Computed properties of AlNbAs2I2 (P2/m)

This crystal was built from AlNbAs2Br2 (P2/m; itself made from SnSe2 by substitution) by replacing Br by I.

Method
r2SCAN+D3(BJ): meta-GGA DFT (VASP), gave the structure
PBE+D3(BJ): plane-wave DFT (VASP), relaxed for itself
LDA: plane-wave DFT (GPAW), at the r2SCAN+D3(BJ) geometry

Computing times, on virtual CPUs of a shared server
Method | k-points | One run
r2SCAN+D3(BJ) (VASP) | 6×11×6 | not given
r2SCAN+D3(BJ) (GPAW) | 6×11×6 | 1.9 min on 6 CPUs
PBE+D3(BJ) (VASP) | 6×11×6 | not given
LDA (GPAW) | 6×11×6 | 2.8 min on 2 CPUs
r2SCAN+rVV10 (VASP) | 6×11×6 | not given
One run is the wall time to compute the 6-atom cell from scratch, at fixed geometry with those k-points, plus any analysis of its bands, orbitals and charges, which differs between methods.

The cell's proportions changed by 36% as it relaxed. A machine-learned potential finds that this structure, once disturbed, distorts and gains at least 66 meV per atom. The density of states is a broadened average over interpolated bands, and can be 20% or more from the value at the Fermi level itself. The formation energy's elemental references include the I2 molecule.

Structure
data_AlNbAs2I2
_symmetry_space_group_name_H-M 'P2/m'
_symmetry_Int_Tables_number 10
_cell_length_a 6.402
_cell_length_b 3.833
_cell_length_c 6.618
_cell_angle_alpha 90
_cell_angle_beta 102.29
_cell_angle_gamma 90
loop_
_atom_site_label
_atom_site_fract_x
_atom_site_fract_y
_atom_site_fract_z
Al1 0 0 0
As1 0.1886 0.5 0.194
I1 0.6934 0 0.2998
Nb1 0 0.5 0.5

Properties
Formation energy (eV/atom): r2SCAN+D3(BJ) gives −0.272, PBE+D3(BJ) gives −0.218
Volume per atom (Å³): r2SCAN+D3(BJ) gives 26.45, PBE+D3(BJ) gives 25.13
Density of states at E_F (states/eV per atom): r2SCAN+D3(BJ) gives 0.54, PBE+D3(BJ) gives 0.57, LDA gives 0.63

It has no band gap in r2SCAN+D3(BJ), and the states at the Fermi level are mainly Nb d and As p.